Relaxed structures: LaAlO3

In LaAlO3, one Al atom in 8 was replaced by Mo, Pd or Bi. All runs used one cell of 40 atoms, in which the atoms and the lattice relaxed.

LaAlO3 (R-3c), relaxed in BLYP+U (our DFT code):
{"group": "R-3c", "cell": {"a": 5.468, "c": 13.326}, "sites": [["Al", "6b", 0, 0, 0], ["La", "6a", 0, 0, 0.25], ["O", "18e", 0, 0.4597, 0.75]]}

Mo substituting for Al in LaAlO3 (R-3c), 1 in 8, spin-polarized, relaxed in r2SCAN (our DFT code):
{"group": "R-3", "cell": {"a": 10.861, "c": 13.199}, "sites": [["Al", "3b", 0, 0, 0.5], ["Al", "9d", 0, 0.5, 0.5], ["Al", "9e", 0, 0.5, 0], ["La", "6c", 0, 0, 0.2496], ["La", "18f", 0.0067, 0.5042, 0.2504], ["Mo", "3a", 0, 0, 0], ["O", "18f", 0.0051, 0.2735, 0.7431], ["O", "18f", 0.0067, 0.2316, 0.2447], ["O", "18f", 0.057, 0.1767, 0.9123], ["O", "18f", 0.0714, 0.9052, 0.4171]]}

Mo substituting for Al in LaAlO3 (R-3c), 1 in 8, spin-polarized, relaxed in PBEsol (VASP):
{"group": "R-3", "cell": {"a": 10.821, "c": 13.119}, "sites": [["Al", "3b", 0, 0, 0.5], ["Al", "9d", 0, 0.5, 0.5], ["Al", "9e", 0, 0.5, 0], ["La", "6c", 0, 0, 0.2486], ["La", "18f", 0.0073, 0.5047, 0.2507], ["Mo", "3a", 0, 0, 0], ["O", "18f", 0.0059, 0.2753, 0.7427], ["O", "18f", 0.0069, 0.2301, 0.2441], ["O", "18f", 0.0542, 0.1759, 0.9128], ["O", "18f", 0.0708, 0.9043, 0.417]]}

Mo substituting for Al in LaAlO3 (R-3c), 1 in 8, spin-polarized, relaxed in BLYP+U (our DFT code):
{"group": "R-3", "cell": {"a": 11.059, "c": 13.44}, "sites": [["Al", "3b", 0, 0, 0.5], ["Al", "9d", 0, 0.5, 0.5], ["Al", "9e", 0, 0.5, 0], ["La", "6c", 0, 0, 0.2494], ["La", "18f", 0.008, 0.5052, 0.2506], ["Mo", "3a", 0, 0, 0], ["O", "18f", 0.0065, 0.278, 0.7414], ["O", "18f", 0.0078, 0.2283, 0.244], ["O", "18f", 0.0522, 0.1769, 0.9115], ["O", "18f", 0.0694, 0.9029, 0.4174]]}

Mo substituting for Al in LaAlO3 (R-3c), 1 in 8, spin-polarized, relaxed in r2SCAN+rVV10 (our DFT code):
{"group": "R-3", "cell": {"a": 10.833, "c": 13.163}, "sites": [["Al", "3b", 0, 0, 0.5], ["Al", "9d", 0, 0.5, 0.5], ["Al", "9e", 0, 0.5, 0], ["La", "6c", 0, 0, 0.2495], ["La", "18f", 0.0066, 0.5041, 0.2503], ["Mo", "3a", 0, 0, 0], ["O", "18f", 0.005, 0.2728, 0.7432], ["O", "18f", 0.0066, 0.2322, 0.2448], ["O", "18f", 0.0575, 0.1767, 0.9123], ["O", "18f", 0.0719, 0.9056, 0.417]]}

Pd substituting for Al in LaAlO3 (R-3c), 1 in 8, spin-polarized, relaxed in r2SCAN (our DFT code):
{"group": "R-3", "cell": {"a": 10.856, "c": 13.181}, "sites": [["Al", "3b", 0, 0, 0.5], ["Al", "9d", 0, 0.5, 0.5], ["Al", "9e", 0, 0.5, 0], ["La", "6c", 0, 0, 0.2477], ["La", "18f", 0.0067, 0.5047, 0.2508], ["O", "18f", 0.0054, 0.2732, 0.7433], ["O", "18f", 0.0062, 0.2317, 0.2448], ["O", "18f", 0.054, 0.1758, 0.912], ["O", "18f", 0.0714, 0.9049, 0.417], ["Pd", "3a", 0, 0, 0]]}

Pd substituting for Al in LaAlO3 (R-3c), 1 in 8, spin-polarized, relaxed in PBEsol (VASP):
{"group": "R-3", "cell": {"a": 10.819, "c": 13.103}, "sites": [["Al", "3b", 0, 0, 0.5], ["Al", "9d", 0, 0.5, 0.5], ["Al", "9e", 0, 0.5, 0], ["La", "6c", 0, 0, 0.2466], ["La", "18f", 0.0076, 0.5056, 0.2511], ["O", "18f", 0.0062, 0.2752, 0.7428], ["O", "18f", 0.0064, 0.2301, 0.2442], ["O", "18f", 0.0506, 0.1752, 0.9123], ["O", "18f", 0.0706, 0.9039, 0.417], ["Pd", "3a", 0, 0, 0]]}

Pd substituting for Al in LaAlO3 (R-3c), 1 in 8, spin-polarized, relaxed in BLYP+U (our DFT code):
{"group": "R-3", "cell": {"a": 11.059, "c": 13.416}, "sites": [["Al", "3b", 0, 0, 0.5], ["Al", "9d", 0, 0.5, 0.5], ["Al", "9e", 0, 0.5, 0], ["La", "6c", 0, 0, 0.2461], ["La", "18f", 0.0084, 0.5064, 0.2514], ["O", "18f", 0.0072, 0.2776, 0.7415], ["O", "18f", 0.0073, 0.2285, 0.2438], ["O", "18f", 0.0488, 0.1763, 0.911], ["O", "18f", 0.0701, 0.9031, 0.4173], ["Pd", "3a", 0, 0, 0]]}

Pd substituting for Al in LaAlO3 (R-3c), 1 in 8, spin-polarized, relaxed in r2SCAN+rVV10 (our DFT code):
{"group": "R-3", "cell": {"a": 10.826, "c": 13.144}, "sites": [["Al", "3b", 0, 0, 0.5], ["Al", "9d", 0, 0.5, 0.5], ["Al", "9e", 0, 0.5, 0], ["La", "6c", 0, 0, 0.2478], ["La", "18f", 0.0064, 0.5046, 0.2508], ["O", "18f", 0.0053, 0.2726, 0.7435], ["O", "18f", 0.0061, 0.2322, 0.2448], ["O", "18f", 0.0547, 0.1758, 0.9122], ["O", "18f", 0.0717, 0.9053, 0.4169], ["Pd", "3a", 0, 0, 0]]}

Bi substituting for Al in LaAlO3 (R-3c), 1 in 8, relaxed in r2SCAN (our DFT code):
{"group": "R-3", "cell": {"a": 11.021, "c": 13.346}, "sites": [["Al", "3b", 0, 0, 0.5], ["Al", "9d", 0, 0.5, 0.5], ["Al", "9e", 0, 0.5, 0], ["Bi", "3a", 0, 0, 0], ["La", "6c", 0, 0, 0.2526], ["La", "18f", 0.0136, 0.5097, 0.2506], ["O", "18f", 0.0085, 0.2802, 0.7363], ["O", "18f", 0.0129, 0.2272, 0.2409], ["O", "18f", 0.0484, 0.1879, 0.9084], ["O", "18f", 0.0729, 0.9075, 0.4176]]}

Bi substituting for Al in LaAlO3 (R-3c), 1 in 8, relaxed in PBEsol (VASP):
{"group": "R-3", "cell": {"a": 10.987, "c": 13.266}, "sites": [["Al", "3b", 0, 0, 0.5], ["Al", "9d", 0, 0.5, 0.5], ["Al", "9e", 0, 0.5, 0], ["Bi", "3a", 0, 0, 0], ["La", "6c", 0, 0, 0.2524], ["La", "18f", 0.0144, 0.5109, 0.251], ["O", "18f", 0.0096, 0.2819, 0.7356], ["O", "18f", 0.0133, 0.2256, 0.2399], ["O", "18f", 0.0453, 0.1882, 0.909], ["O", "18f", 0.0726, 0.9071, 0.4175]]}

Bi substituting for Al in LaAlO3 (R-3c), 1 in 8, relaxed in BLYP+U (our DFT code):
{"group": "R-3", "cell": {"a": 11.205, "c": 13.608}, "sites": [["Al", "3b", 0, 0, 0.5], ["Al", "9d", 0, 0.5, 0.5], ["Al", "9e", 0, 0.5, 0], ["Bi", "3a", 0, 0, 0], ["La", "6c", 0, 0, 0.2525], ["La", "18f", 0.0142, 0.5104, 0.2508], ["O", "18f", 0.0096, 0.2834, 0.7347], ["O", "18f", 0.0138, 0.2252, 0.2407], ["O", "18f", 0.0462, 0.1877, 0.9072], ["O", "18f", 0.0717, 0.906, 0.418]]}

Bi substituting for Al in LaAlO3 (R-3c), 1 in 8, relaxed in r2SCAN+rVV10 (our DFT code):
{"group": "R-3", "cell": {"a": 10.994, "c": 13.301}, "sites": [["Al", "3b", 0, 0, 0.5], ["Al", "9d", 0, 0.5, 0.5], ["Al", "9e", 0, 0.5, 0], ["Bi", "3a", 0, 0, 0], ["La", "6c", 0, 0, 0.2525], ["La", "18f", 0.0135, 0.5097, 0.2506], ["O", "18f", 0.0084, 0.2797, 0.7366], ["O", "18f", 0.0129, 0.2275, 0.2409], ["O", "18f", 0.0486, 0.188, 0.9087], ["O", "18f", 0.0731, 0.9078, 0.4175]]}
